Relaxed structures: TaMn3Ni12

The amount of Fe in TaMn3Ni12 was varied, by putting it in place of one Ni atom (site 3 of 5) in cells of 32 and 16 atoms. In each cell the atoms and the lattice relaxed.

TaMn3Ni12 (P4/mmm), spin-polarized, relaxed in HSE06 (doubtful):
{"group": "P4/mmm", "cell": {"a": 3.593, "c": 14.54}, "sites": [["Mn", "1b", 0, 0, 0.5], ["Mn", "2g", 0, 0, 0.2539], ["Ni", "1c", 0.5, 0.5, 0], ["Ni", "1d", 0.5, 0.5, 0.5], ["Ni", "2h", 0.5, 0.5, 0.2486], ["Ni", "4i", 0, 0.5, 0.1252], ["Ni", "4i", 0, 0.5, 0.3752], ["Ta", "1a", 0, 0, 0]]}

Fe substituting for Ni (site 3 of 5) in TaMn3Ni12 (P4/mmm), 4.17% Fe, spin-polarized, relaxed in PBEsol:
{"group": "I4mm", "cell": {"a": 5.019, "c": 28.201}, "sites": [["Fe", "2a", 0, 0, 0.1268], ["Mn", "4b", 0, 0.5, 0.1281], ["Mn", "4b", 0, 0.5, 0.2501], ["Mn", "4b", 0, 0.5, 0.3717], ["Ni", "2a", 0, 0, 0.2498], ["Ni", "2a", 0, 0, 0.3737], ["Ni", "2a", 0, 0, 0.4996], ["Ni", "2a", 0, 0, 0.6264], ["Ni", "2a", 0, 0, 0.7504], ["Ni", "2a", 0, 0, 0.8736], ["Ni", "2a", 0, 0, 0], ["Ni", "8c", 0.2489, 0.2489, 0.6885], ["Ni", "8c", 0.249, 0.249, 0.5647], ["Ni", "8c", 0.2498, 0.2498, 0.3112], ["Ni", "8c", 0.2499, 0.2499, 0.9355], ["Ta", "4b", 0, 0.5, 0.4999]]}

Fe substituting for Ni (site 3 of 5) in TaMn3Ni12 (P4/mmm), 8.33% Fe, spin-polarized, relaxed in PBEsol:
16
Lattice="3.541 0 0 0 3.541 0 0 0 14.1538" pbc="T T T"
Ni 1.77 0 1.83
Ni 0 1.77 1.83
Mn 0 0 3.635
Fe 1.77 1.77 3.582
Ni 1.77 0 5.34
Ni 0 1.77 5.34
Mn 0 0 7.08
Ni 1.77 1.77 7.091
Ni 1.77 0 8.811
Ni 0 1.77 8.811
Mn 0 0 10.522
Ni 1.77 1.77 10.576
Ni 1.77 0 12.326
Ni 0 1.77 12.326
Ta 0 0 14.148
Ni 1.77 1.77 14.136

Fe substituting for Ni (site 3 of 5) in TaMn3Ni12 (P4/mmm), 8.33% Fe, spin-polarized, relaxed in HSE06 (doubtful):
16
Lattice="3.6249 0 0 0 3.6249 0 0 0 14.4561" pbc="T T T"
Ni 1.812 0 1.777
Ni 0 1.812 1.777
Fe 1.812 1.812 3.609
Mn 0 0 3.715
Ni 1.812 0 5.473
Ni 0 1.812 5.473
Mn 0 0 7.243
Ni 1.812 1.812 7.233
Ni 1.812 0 9.027
Ni 0 1.812 9.027
Mn 0 0 10.778
Ni 1.812 1.812 10.848
Ni 1.812 0 12.63
Ni 0 1.812 12.63
Ni 1.812 1.812 14.416
Ta 0 0 14.451
